Relaxed structures: InN

Biaxial strain was applied to InN in the (0001) plane. Positive strain is tensile. The atoms and the rest of the lattice relaxed, so that the only stress is the imposed one.

InN (P63mc), relaxed in r2SCAN (GPAW):
{"group": "P6_3mc", "cell": {"a": 3.545, "c": 5.72}, "sites": [["In", "2b", "1/3", "2/3", 0.0004], ["N", "2b", "1/3", "2/3", 0.3796]]}

InN (P63mc), relaxed in PBE+D4 (CP2K):
{"group": "P6_3mc", "cell": {"a": 3.569, "c": 5.774}, "sites": [["In", "2b", "1/3", "2/3", 0.0008], ["N", "2b", "1/3", "2/3", 0.3792]]}

InN (P63mc), -3% biaxial strain in the (0001) plane, relaxed in PBEsol (Quantum ESPRESSO):
{"group": "P6_3mc", "cell": {"a": 3.425, "c": 5.836}, "sites": [["In", "2b", "1/3", "2/3", 0.0065], ["N", "2b", "1/3", "2/3", 0.3735]]}

InN (P63mc), -3% biaxial strain in the (0001) plane, relaxed in PBE (GPAW):
{"group": "P6_3mc", "cell": {"a": 3.466, "c": 5.902}, "sites": [["In", "2b", "1/3", "2/3", 0.0062], ["N", "2b", "1/3", "2/3", 0.3738]]}

InN (P63mc), -3% biaxial strain in the (0001) plane, relaxed in PBE+D4 (CP2K):
{"group": "P6_3mc", "cell": {"a": 3.462, "c": 5.904}, "sites": [["In", "2b", "1/3", "2/3", 0.0065], ["N", "2b", "1/3", "2/3", 0.3735]]}

InN (P63mc), -1.5% biaxial strain in the (0001) plane, relaxed in PBEsol (Quantum ESPRESSO):
{"group": "P6_3mc", "cell": {"a": 3.478, "c": 5.771}, "sites": [["In", "2b", "1/3", "2/3", 0.0035], ["N", "2b", "1/3", "2/3", 0.3765]]}

InN (P63mc), -1.5% biaxial strain in the (0001) plane, relaxed in PBE (GPAW):
{"group": "P6_3mc", "cell": {"a": 3.519, "c": 5.84}, "sites": [["In", "2b", "1/3", "2/3", 0.0034], ["N", "2b", "1/3", "2/3", 0.3766]]}

InN (P63mc), -1.5% biaxial strain in the (0001) plane, relaxed in PBE+D4 (CP2K):
{"group": "P6_3mc", "cell": {"a": 3.516, "c": 5.839}, "sites": [["In", "2b", "1/3", "2/3", 0.0037], ["N", "2b", "1/3", "2/3", 0.3763]]}

InN (P63mc), +1.5% biaxial strain in the (0001) plane, relaxed in PBE+D4 (CP2K):
{"group": "P6_3mc", "cell": {"a": 3.623, "c": 5.706}, "sites": [["In", "2b", "1/3", "2/3", 0.9979], ["N", "2b", "1/3", "2/3", 0.3821]]}

InN (P63mc), +3% biaxial strain in the (0001) plane, relaxed in PBE (GPAW):
{"group": "P6_3mc", "cell": {"a": 3.68, "c": 5.646}, "sites": [["In", "2b", "1/3", "2/3", 0.9953], ["N", "2b", "1/3", "2/3", 0.3847]]}

InN (P63mc), +3% biaxial strain in the (0001) plane, relaxed in r2SCAN (GPAW):
{"group": "P6_3mc", "cell": {"a": 3.652, "c": 5.579}, "sites": [["In", "2b", "1/3", "2/3", 0.9944], ["N", "2b", "1/3", "2/3", 0.3856]]}

InN (P63mc), +3% biaxial strain in the (0001) plane, relaxed in PBE+D4 (CP2K):
{"group": "P6_3mc", "cell": {"a": 3.676, "c": 5.636}, "sites": [["In", "2b", "1/3", "2/3", 0.995], ["N", "2b", "1/3", "2/3", 0.3851]]}

InN (P63mc), +3% biaxial strain in the (0001) plane, other dimensions held, relaxed in PBEsol (Quantum ESPRESSO):
{"group": "P6_3mc", "cell": {"a": 3.637, "c": 5.703}, "sites": [["In", "2b", "1/3", "2/3", 0.9977], ["N", "2b", "1/3", "2/3", 0.3823]]}

InN (P63mc), +3% biaxial strain in the (0001) plane, other dimensions held, relaxed in PBE (GPAW):
{"group": "P6_3mc", "cell": {"a": 3.68, "c": 5.777}, "sites": [["In", "2b", "1/3", "2/3", 0.998], ["N", "2b", "1/3", "2/3", 0.382]]}

InN (P63mc), +3% biaxial strain in the (0001) plane, other dimensions held, relaxed in PBE+D4 (CP2K):
{"group": "P6_3mc", "cell": {"a": 3.676, "c": 5.774}, "sites": [["In", "2b", "1/3", "2/3", 0.9979], ["N", "2b", "1/3", "2/3", 0.3821]]}
